Relaxed structures: Ba2Mn2Bi2O

The amount of Ga in Ba2Mn2Bi2O was varied, by putting it in place of one Mn atom in cells of 42 and 14 atoms. In each cell the atoms and the lattice relaxed.

Ba2Mn2Bi2O (P63/mmc), spin-polarized, not the ground state, relaxed in PBEsol:
{"group": "P6_3/mmc", "cell": {"a": 4.734, "c": 19.863}, "sites": [["Ba", "2a", 0, 0, 0], ["Ba", "2b", 0, 0, 0.25], ["Bi", "4f", "1/3", "2/3", 0.1132], ["Mn", "4f", "1/3", "2/3", 0.6513], ["O", "2d", "1/3", "2/3", 0.75]]}

Ga substituting for Mn in Ba2Mn2Bi2O (P63/mmc), 8.33% Ga, spin-polarized, not the ground state, relaxed in PBEsol:
{"group": "P31m", "cell": {"a": 8.205, "c": 19.821}, "sites": [["Ba", "3c", 0, 0.3318, 0.0004], ["Ba", "3c", 0, 0.3335, 0.2499], ["Ba", "3c", 0, 0.3339, 0.4999], ["Ba", "3c", 0, 0.3348, 0.75], ["Bi", "1a", 0, 0, 0.1131], ["Bi", "1a", 0, 0, 0.3867], ["Bi", "2b", "1/3", "2/3", 0.1127], ["Bi", "2b", "1/3", "2/3", 0.3864], ["Bi", "3c", 0, 0.6602, 0.8861], ["Bi", "3c", 0, 0.668, 0.6135], ["Ga", "1a", 0, 0, 0.853], ["Mn", "1a", 0, 0, 0.6542], ["Mn", "2b", "1/3", "2/3", 0.6506], ["Mn", "2b", "1/3", "2/3", 0.848], ["Mn", "3c", 0, 0.6665, 0.1509], ["Mn", "3c", 0, 0.6668, 0.3486], ["O", "1a", 0, 0, 0.7527], ["O", "2b", "1/3", "2/3", 0.7494], ["O", "3c", 0, 0.6668, 0.2495]]}

Ga substituting for Mn in Ba2Mn2Bi2O (P63/mmc), 25% Ga, spin-polarized, not the ground state, relaxed in PBEsol:
14
Lattice="4.7755 0 0 -2.3878 4.1357 0 0 0 19.6051" pbc="T T T"
Ba 0 0 0.05
Bi 0 2.757 2.202
Mn 2.388 1.379 2.936
Ba 0 0 4.897
O 2.388 1.379 4.883
Mn 2.388 1.379 6.843
Bi 0 2.757 7.576
Ba 0 0 9.807
Bi 2.388 1.379 12.04
Mn 0 2.757 12.778
Ba 0 0 14.681
O 0 2.757 14.726
Ga 0 2.757 16.686
Bi 2.388 1.379 17.328
